Cubic LiIn2AlCl6 from first principles

The starting structure is a calculated one from the Open Quantum Materials Database.

The geometry is from HSE06 (VASP, 520 eV cutoff) under symmetry constraints. Values from r2SCAN (VASP) and the machine-learned potential SevenNet-0 follow a separate relaxation.

Computing times, on virtual CPUs of a shared Intel Xeon server
Method | k-points | One run
HSE06 (VASP) | 3×3×3 | not given
r2SCAN (VASP) | 4×4×4 | not given
rSCAN (GPAW) | 4×4×4 | 2 min on 2 CPUs
HSE03 (VASP) | 3×3×3 | not given
HSE06+BSE (VASP) | 5×5×5 | not given
SevenNet-0 | n/a | under 1 s on 1 CPU
One run is the wall time to compute the 10-atom cell from scratch, at fixed geometry with those k-points, plus any analysis of its bands, orbitals and charges, which differs between methods. Semilocal runs correct the energies, forces and stresses of HSE06 (VASP) for a coarse k-mesh, and a single run's time leaves them out. The time of a method with +BSE in its name includes its semilocal bands and screening, but not the run whose gap it borrows.

A review of the runs doubts the band gap from PBEsol (GPAW, local orbitals), as the result may owe much to the strain of another method's geometry.

The crystal is cubic (Fm-3m). Its primitive cell in JSON:
{"lattice_angstrom": [[0.0, 4.9153, 4.9153], [4.9153, 0.0, 4.9153], [4.9153, 4.9153, 0.0]], "species": ["Li", "Al", "Cl", "Cl", "Cl", "Cl", "Cl", "Cl", "In", "In"], "fractional": [[0.0, 0.0, 0.0], [0.5, 0.5, 0.5], [0.7368, 0.2632, 0.2632], [0.2632, 0.7368, 0.7368], [0.2632, 0.7368, 0.2632], [0.7368, 0.2632, 0.7368], [0.2632, 0.2632, 0.7368], [0.7368, 0.7368, 0.2632], [0.25, 0.25, 0.25], [0.75, 0.75, 0.75]]}

Band gap (eV): HSE06 gives 4.26, r2SCAN gives 3.69
Formation energy (eV/atom): HSE06 gives −1.364, r2SCAN gives −1.501, SevenNet-0 gives −1.359
Volume per atom (Å³): HSE06 gives 23.75, r2SCAN gives 23.19, SevenNet-0 gives 24.09
Harmonic-mean electron mass (m_e): r2SCAN gives 0.405

In HSE06 the gap is direct. LDA in the program Quantum ESPRESSO disagrees on the volume per atom, giving 21.16 Å³. Excitons were added by the Bethe-Salpeter equation (HSE06+BSE, in VASP), on PBEsol bands moved rigidly to the gap of HSE06. The equation's k-mesh and limited bands can put its refractive index 5% off, or 10% near the absorption edge. HSE06's gap is often 1 to 3 eV too narrow in a wide-gap crystal, and about 1 eV in a thin film, which puts the excitons too low by as much, and an index up to 15% too high. In HSE06+BSE, the mean refractive index at 589 nm is 2.29.

At 0 K, PBEsol in the program VASP finds a vibration that is very soft or unstable.